Monoclinic AlVO3 from first principles

AlVO3 was built from Al2O3 (C2/m) by replacing 50% of the Al by V in an ordered pattern.

Structure relaxed by r2SCAN in the program VASP. Also run on that structure: the hybrid HSE06 (VASP). Relaxed separately: PBEsol (VASP) and the machine-learned potential SevenNet-0.

Computing times, on virtual CPUs of a shared Intel Xeon server
Method | k-points | One run
r2SCAN (VASP) | 11×6×11 | not given
r2SCAN (GPAW) | 11×6×11 | 28 min on 8 CPUs
PBEsol (VASP) | 11×6×11 | not given
TASK (VASP) | 11×6×11 | not given
HSE06 (VASP) | 6×4×6 | not given
SevenNet-0 | n/a | under 1 s on 1 CPU
PBEsol+DMFT (w2dynamics) | 12×12×6 | not given
One run is the wall time to compute the 10-atom cell from scratch, at fixed geometry with those k-points, plus any analysis of its bands, orbitals and charges, which differs between methods. DMFT's k-points and times are for primitive cells, which can have fewer atoms, and one run covers its bands and all the iterations of its loop.

The cell's proportions changed by 27% as it relaxed. The spins were started parallel, and another order may lie lower.

Band gap (eV): r2SCAN gives 0.12, HSE06 gives 2.35, PBEsol gives 0.00
Formation energy (eV/atom): r2SCAN gives −2.940, PBEsol gives −2.647
Spin moment per atom (μB): r2SCAN gives 0.40, HSE06 gives 0.40, PBEsol gives 0.40
Volume per atom (Å³): r2SCAN gives 9.59, PBEsol gives 9.46, SevenNet-0 gives 10.04
Bulk modulus (GPa): SevenNet-0 gives 163

The r2SCAN gap is so narrow that the bands may be crossed or inverted. In GPAW, r2SCAN gives a band gap of 0.20 eV. Dynamical mean-field theory (PBEsol+DMFT in w2dynamics; U = 5.8 eV and J = 0.64 eV on V d; a static U of 8 eV on O p) describes the paramagnet at 600 K. Such results depend on U and J, and a gap is typically 0.6 eV off. The paramagnet is an insulator, whose states are 87% V d just below the gap and 90% just above. It has a gap of about 1.0 eV and unscreened d moments of up to 1.9 μB.

At 0 K, SevenNet-0 finds no imaginary vibration in a supercell of 20 atoms.

The crystal is monoclinic (C2/m). Its primitive cell in extended XYZ format, in Å:
10
Lattice="0 2.8915 0 -1.435 0 6.1718 5.4253 -1.4457 -0.2229" pbc="T T T"
O 1.255 0 3.921
O 2.735 1.446 2.028
O 1.694 0 0.096
O 2.296 1.446 5.852
O 4.243 0 4.19
O -0.253 1.446 1.759
V 0.965 0 1.938
V 3.025 1.446 4.011
Al 3.505 0 0.859
Al 0.486 1.446 5.09

Al has 6 O at 1.80 to 2.01 Å; V has 6 O at 1.90 to 2.29 Å.